Crystal record: La4YLiS8 (I-4)

La4YLiS8 was built from La5AgS8 (I-4) by replacing Ag by Li, then replacing 20% of the La by Y in an ordered pattern.

Method
r2SCAN: meta-GGA DFT (our DFT code), gave the structure
HSE06: hybrid DFT (VASP), relaxed for itself
PBEsol: plane-wave DFT (our DFT code), relaxed for itself

Computing times, on virtual CPUs of a shared AMD EPYC server
Method | k-points | One run
r2SCAN (our DFT code) | 4×4×4 | 58 s on 1 CPU
PBEsol (our DFT code) | 4×4×4 | 45 s on 1 CPU
HSE06 (VASP) | 2×2×2 | not given
One run is the wall time to compute the 14-atom cell from scratch, at fixed geometry with those k-points, plus any analysis of its bands, orbitals and charges, which differs between methods. Semilocal runs correct the energies, forces and stresses of HSE06 (VASP) for a coarse k-mesh, and a single run's time leaves them out.

The formation energy's elemental references include the S8 molecule. The HSE06 k-mesh is coarse, which can put its gap about 0.05 eV off.

Properties
Property | r2SCAN | HSE06 | PBEsol
Band gap (eV) | 2.24 | 2.78 | 1.63
Formation energy (eV/atom) | −2.395 | −2.283 | −2.146
Volume per atom (Å³) | 23.11 | 22.73 | 21.93
Bulk modulus (GPa) | n/a | n/a | 72
Harmonic-mean electron mass (m_e) | 0.732 | n/a | 0.614

In r2SCAN the gap is indirect; the valence edge is mainly S p; the conduction edge is mainly La d and Y d.

Stability
At 0 K, r2SCAN finds a vibration that is very soft or unstable, though PBEsol finds no imaginary vibration at the zone centre.

Structure
The crystal is tetragonal (I-4). Its primitive cell in fractional coordinates:
a, b, c = 7.491, 7.491, 7.491 Å; α, β, γ = 109.85°, 109.85°, 108.71°
S 0.3648 0.9747 0.2489
S 0.8841 0.6352 0.6099
S 0.7258 0.1159 0.7511
S 0.0253 0.2742 0.3901
S 0.88 0.6177 0.1185
S 0.2385 0.12 0.7378
S 0.4993 0.7615 0.8815
S 0.3823 0.5007 0.2622
Li 0 0 0
Y 0.25 0.75 0.5
La 0.6237 0.2378 0.12
La 0.4963 0.3763 0.6141
La 0.1178 0.5037 0.88
La 0.7622 0.8822 0.3859